Relaxed structures: WOCl2

Hydrostatic pressure was applied to WOCl2. The atoms and the lattice relaxed at each pressure.

WOCl2 (C2/m), at 1.5 GPa, relaxed in r2SCAN+rVV10 (VASP):
{"group": "C2/m", "cell": {"a": 12.468, "b": 3.779, "c": 6.398, "beta": 105.58}, "sites": [["Cl", "4i", 0.1372, 0, 0.0704], ["Cl", "4i", 0.1635, 0, 0.588], ["O", "4i", 0.0008, 0.5, 0.2782], ["W", "4i", 0.0006, 0, 0.2906]]}

WOCl2 (C2/m), at 1.5 GPa, relaxed in rev-vdW-DF2 (VASP):
{"group": "C2/m", "cell": {"a": 12.453, "b": 3.798, "c": 6.409, "beta": 105.61}, "sites": [["Cl", "4i", 0.1379, 0, 0.0708], ["Cl", "4i", 0.1641, 0, 0.5883], ["O", "4i", 0.0009, 0.5, 0.2777], ["W", "4i", 0.0006, 0, 0.2896]]}

WOCl2 (C2/m), at 3 GPa, relaxed in r2SCAN+rVV10 (VASP):
{"group": "C2/m", "cell": {"a": 12.181, "b": 3.774, "c": 6.373, "beta": 105.71}, "sites": [["Cl", "4i", 0.1404, 0, 0.0708], ["Cl", "4i", 0.1668, 0, 0.5895], ["O", "4i", 0.0012, 0.5, 0.2777], ["W", "4i", 0.0008, 0, 0.2902]]}

WOCl2 (C2/m), at 3 GPa, relaxed in rev-vdW-DF2 (VASP):
{"group": "C2/m", "cell": {"a": 12.153, "b": 3.793, "c": 6.382, "beta": 105.79}, "sites": [["Cl", "4i", 0.1414, 0, 0.0714], ["Cl", "4i", 0.1677, 0, 0.5901], ["O", "4i", 0.0012, 0.5, 0.2772], ["W", "4i", 0.0008, 0, 0.2892]]}

WOCl2 (C2/m), at 6 GPa, relaxed in r2SCAN+rVV10 (VASP):
{"group": "C2/m", "cell": {"a": 11.783, "b": 3.764, "c": 6.331, "beta": 105.99}, "sites": [["Cl", "4i", 0.145, 0, 0.0718], ["Cl", "4i", 0.1716, 0, 0.5923], ["O", "4i", 0.0017, 0.5, 0.2768], ["W", "4i", 0.0011, 0, 0.2896]]}

WOCl2 (C2/m), at 6 GPa, relaxed in rev-vdW-DF2 (VASP):
{"group": "C2/m", "cell": {"a": 11.739, "b": 3.782, "c": 6.336, "beta": 106.03}, "sites": [["Cl", "4i", 0.1463, 0, 0.0723], ["Cl", "4i", 0.1726, 0, 0.5927], ["O", "4i", 0.0017, 0.5, 0.2763], ["W", "4i", 0.0011, 0, 0.2885]]}
